Relaxed structures: NbP

In NbP, every P atom was replaced by N or As. Each began in the structure of NbP, and the atoms and the lattice relaxed within its symmetry.

NbP (I41md), relaxed in LAK (VASP):
{"group": "I4_1md", "cell": {"a": 3.376, "c": 11.619}, "sites": [["Nb", "4a", 0, 0, 0.5003], ["P", "4a", 0, 0, 0.9171]]}

NbN (I41md), relaxed in LDA (GPAW):
{"group": "I4_1md", "cell": {"a": 2.86, "c": 10.158}, "sites": [["N", "4a", 0, 0, 0.9178], ["Nb", "4a", 0, 0, 0.4996]]}

NbN (I41md), relaxed in LAK (VASP):
{"group": "I4_1md", "cell": {"a": 2.955, "c": 10.467}, "sites": [["N", "4a", 0, 0, 0.9179], ["Nb", "4a", 0, 0, 0.4994]]}

NbAs (I41md), held on the lattice of NbP, relaxed in r2SCAN (our DFT code):
{"group": "I4_1md", "cell": {"a": 3.339, "c": 11.46}, "sites": [["As", "4a", 0, 0, 0.9174], ["Nb", "4a", 0, 0, 0.4999]]}

NbAs (I41md), held on the lattice of NbP, relaxed in LAK (VASP):
{"group": "I4_1md", "cell": {"a": 3.376, "c": 11.619}, "sites": [["As", "4a", 0, 0, 0.9173], ["Nb", "4a", 0, 0, 0.5]]}
